Relaxed structures: MgZn4O5

Biaxial strain was applied to MgZn4O5 in the (001) plane. Positive strain is tensile. Indices refer to the conventional cell of the ordered crystal (C2/m). On the cubic axes of the simpler crystal in which Mg and Zn aren't told apart, (001) is of the type {311}. The atoms and the rest of the lattice relaxed, so that the only stress is the imposed one.

MgZn4O5 (C2/m), -0.5% biaxial strain in the (001) plane, relaxed in r2SCAN:
{"group": "C2/m", "cell": {"a": 9.928, "b": 2.997, "c": 7.378, "beta": 119.14}, "sites": [["Mg", "2b", 0, 0.5, 0], ["O", "2d", 0, 0.5, 0.5], ["O", "4i", 0.0979, 0, 0.902], ["O", "4i", 0.1989, 0.5, 0.2972], ["Zn", "4i", 0.1018, 0, 0.402], ["Zn", "4i", 0.1982, 0.5, 0.801]]}

MgZn4O5 (C2/m), -0.5% biaxial strain in the (001) plane, relaxed in PBEsol:
{"group": "C2/m", "cell": {"a": 9.924, "b": 2.998, "c": 7.377, "beta": 119.14}, "sites": [["Mg", "2b", 0, 0.5, 0], ["O", "2d", 0, 0.5, 0.5], ["O", "4i", 0.098, 0, 0.9016], ["O", "4i", 0.1992, 0.5, 0.2975], ["Zn", "4i", 0.1021, 0, 0.4025], ["Zn", "4i", 0.1979, 0.5, 0.801]]}

MgZn4O5 (C2/m), -1% biaxial strain in the (001) plane, relaxed in r2SCAN:
{"group": "C2/m", "cell": {"a": 9.878, "b": 2.982, "c": 7.389, "beta": 118.79}, "sites": [["Mg", "2b", 0, 0.5, 0], ["O", "2d", 0, 0.5, 0.5], ["O", "4i", 0.0979, 0, 0.902], ["O", "4i", 0.1987, 0.5, 0.297], ["Zn", "4i", 0.1018, 0, 0.4019], ["Zn", "4i", 0.1982, 0.5, 0.8011]]}

MgZn4O5 (C2/m), -1% biaxial strain in the (001) plane, relaxed in PBEsol:
{"group": "C2/m", "cell": {"a": 9.874, "b": 2.983, "c": 7.39, "beta": 118.79}, "sites": [["Mg", "2b", 0, 0.5, 0], ["O", "2d", 0, 0.5, 0.5], ["O", "4i", 0.098, 0, 0.9017], ["O", "4i", 0.199, 0.5, 0.2973], ["Zn", "4i", 0.1021, 0, 0.4023], ["Zn", "4i", 0.1978, 0.5, 0.8011]]}

MgZn4O5 (C2/m), -1.5% biaxial strain in the (001) plane, relaxed in r2SCAN:
{"group": "C2/m", "cell": {"a": 9.828, "b": 2.967, "c": 7.402, "beta": 118.44}, "sites": [["Mg", "2b", 0, 0.5, 0], ["O", "2d", 0, 0.5, 0.5], ["O", "4i", 0.098, 0, 0.9021], ["O", "4i", 0.1985, 0.5, 0.2967], ["Zn", "4i", 0.1017, 0, 0.4017], ["Zn", "4i", 0.1981, 0.5, 0.8012]]}

MgZn4O5 (C2/m), -1.5% biaxial strain in the (001) plane, relaxed in PBEsol:
{"group": "C2/m", "cell": {"a": 9.824, "b": 2.967, "c": 7.404, "beta": 118.46}, "sites": [["Mg", "2b", 0, 0.5, 0], ["O", "2d", 0, 0.5, 0.5], ["O", "4i", 0.0981, 0, 0.9018], ["O", "4i", 0.1988, 0.5, 0.297], ["Zn", "4i", 0.102, 0, 0.4022], ["Zn", "4i", 0.1978, 0.5, 0.8011]]}

MgZn4O5 (C2/m), -1.5% biaxial strain in the (001) plane, other dimensions held, relaxed in r2SCAN:
{"group": "C2/m", "cell": {"a": 9.828, "b": 2.967, "c": 7.343, "beta": 119.15}, "sites": [["Mg", "2b", 0, 0.5, 0], ["O", "2d", 0, 0.5, 0.5], ["O", "4i", 0.0977, 0, 0.9022], ["O", "4i", 0.1988, 0.5, 0.2969], ["Zn", "4i", 0.1018, 0, 0.4018], ["Zn", "4i", 0.1982, 0.5, 0.8012]]}

MgZn4O5 (C2/m), -1.5% biaxial strain in the (001) plane, other dimensions held, relaxed in PBEsol:
{"group": "C2/m", "cell": {"a": 9.824, "b": 2.967, "c": 7.34, "beta": 119.13}, "sites": [["Mg", "2b", 0, 0.5, 0], ["O", "2d", 0, 0.5, 0.5], ["O", "4i", 0.0978, 0, 0.9018], ["O", "4i", 0.199, 0.5, 0.2972], ["Zn", "4i", 0.102, 0, 0.4022], ["Zn", "4i", 0.1979, 0.5, 0.8011]]}
